Crystal record: Zn6SSeTe4 (Cm)

This crystal was derived from Pb6SSeTe4 (Cm; itself made from PbTe by substitution) by replacing Pb by Zn.

Method
Structure relaxed by HSE06 in our DFT code. Also run on that structure: G0W0@r2SCAN (VASP).

Computing times, on virtual CPUs of a shared AMD EPYC server
Method | k-points | One run
HSE06 (our DFT code) | 6×3×6 | 3.1 min on 8 CPUs
r2SCAN (our DFT code) | 6×3×6 | 2.9 min on 1 CPU
r2SCAN+rVV10 (our DFT code) | 6×3×6 | 1.9 min on 4 CPUs
HISS+SOC (our DFT code) | 4×2×4 | 5.6 min on 8 CPUs
G0W0@r2SCAN (VASP) | 3×2×3 | not given
evGW0@PBEsol (VASP) | 2×1×2 | not given
One run is the wall time to compute the 12-atom cell from scratch, at fixed geometry with those k-points, plus any analysis of its bands, orbitals and charges, which differs between methods.

An atom moved by 2.6 Å as the cell relaxed, so its bonds may not be those that it was built with. The cell's proportions changed by 34% as it relaxed. The G0W0@r2SCAN gap is rough, as its basis and k-mesh aren't fully converged. Spin-orbit coupling is left out of the properties listed below, though the crystal holds Te. The formation energy's elemental references include the S8 molecule.

Structure
data_Zn6SSeTe4
_symmetry_space_group_name_H-M 'Cm'
_symmetry_Int_Tables_number 8
_cell_length_a 16.404
_cell_length_b 4.286
_cell_length_c 9.756
_cell_angle_alpha 90
_cell_angle_beta 105.48
_cell_angle_gamma 90
loop_
_atom_site_label
_atom_site_fract_x
_atom_site_fract_y
_atom_site_fract_z
S1 0.993 0 0.5374
Se1 0.3481 0 0.2688
Te1 0.9691 0 0.0308
Te2 0.6349 0 0.337
Te3 0.3034 0 0.6689
Te4 0.6635 0 0.8738
Zn1 0.2256 0 0.3676
Zn2 0.9271 0 0.2746
Zn3 0.5691 0 0.0632
Zn4 0.4239 0 0.5308
Zn5 0.117 0 0.7164
Zn6 0.8254 0 0.8306

Properties
Property | HSE06 | G0W0@r2SCAN
Band gap (eV) | 2.08 | 2.31
Formation energy (eV/atom) | −0.574 | n/a
Volume per atom (Å³) | 27.54 | n/a

In HSE06 the gap is direct. The self-consistent evGW0@PBEsol in the program VASP gives a band gap of 2.12 eV. PBEsol in our DFT code disagrees on the band gap, giving 1.09 eV. Local-orbital vdW-DF-C09 in the program SIESTA disagrees on the band gap, giving 1.24 eV.

Stability
At 0 K, the machine-learned potential PET-MAD-S 1.6 finds no imaginary vibration in a supercell of 24 atoms.